Relaxed structures: In2Ga3AlAs6

The amount of Si in In2Ga3AlAs6 was varied, by putting it in place of one Ga atom (site 3 of 3) in cells of 36 and 24 atoms. In each cell the atoms and the lattice relaxed.

In2Ga3AlAs6 (P3m1), relaxed in PBEsol (VASP):
{"group": "P3m1", "cell": {"a": 4.106, "c": 20.18}, "sites": [["Al", "1a", 0, 0, 0.0067], ["As", "1a", 0, 0, 0.3655], ["As", "1a", 0, 0, 0.8854], ["As", "1b", "1/3", "2/3", 0.2054], ["As", "1b", "1/3", "2/3", 0.7051], ["As", "1c", "2/3", "1/3", 0.0447], ["As", "1c", "2/3", "1/3", 0.5457], ["Ga", "1b", "1/3", "2/3", 0.327], ["Ga", "1c", "2/3", "1/3", 0.1667], ["Ga", "1c", "2/3", "1/3", 0.6669], ["In", "1a", 0, 0, 0.4957], ["In", "1b", "1/3", "2/3", 0.8353]]}

Si substituting for Ga (site 3 of 3) in In2Ga3AlAs6 (P3m1), 11.1% Si, relaxed in PBEsol (VASP):
{"group": "P31m", "cell": {"a": 7.126, "c": 20.118}, "sites": [["Al", "3c", 0, 0.335, 0.9931], ["As", "1a", 0, 0, 0.4548], ["As", "1a", 0, 0, 0.9525], ["As", "2b", "1/3", "2/3", 0.4542], ["As", "2b", "1/3", "2/3", 0.9563], ["As", "3c", 0, 0.3313, 0.114], ["As", "3c", 0, 0.3361, 0.6353], ["As", "3c", 0, 0.6664, 0.2951], ["As", "3c", 0, 0.6752, 0.7956], ["Ga", "1a", 0, 0, 0.3327], ["Ga", "2b", "1/3", "2/3", 0.3325], ["Ga", "2b", "1/3", "2/3", 0.8349], ["Ga", "3c", 0, 0.6709, 0.672], ["In", "3c", 0, 0.3341, 0.5039], ["In", "3c", 0, 0.6652, 0.1646], ["Si", "1a", 0, 0, 0.8334]]}

Si substituting for Ga (site 3 of 3) in In2Ga3AlAs6 (P3m1), 16.7% Si, relaxed in PBEsol (VASP):
24
Lattice="2.0635 -3.5741 0 -4.127 0 0 0 0 -39.8498" pbc="T T T"
As 0 0 -37.687
In -2.064 -1.191 -36.681
As -2.064 -1.191 -34.06
Ga 0 -2.383 -33.307
As 0 -2.383 -30.866
In 0 0 -29.877
As 0 0 -27.248
Ga -2.064 -1.191 -26.481
As -2.064 -1.191 -24.026
Ga 0 -2.383 -23.256
As 0 -2.383 -20.791
Al 0 0 -20.035
As 0 0 -17.587
In -2.064 -1.191 -16.597
As -2.064 -1.191 -13.964
Ga 0 -2.383 -13.208
As 0 -2.383 -10.758
In 0 0 -9.777
As 0 0 -7.137
Ga -2.064 -1.191 -6.408
As -2.064 -1.191 -3.926
Si 0 -2.383 -3.371
As 0 -2.383 -0.993
Al 0 0 -0.271
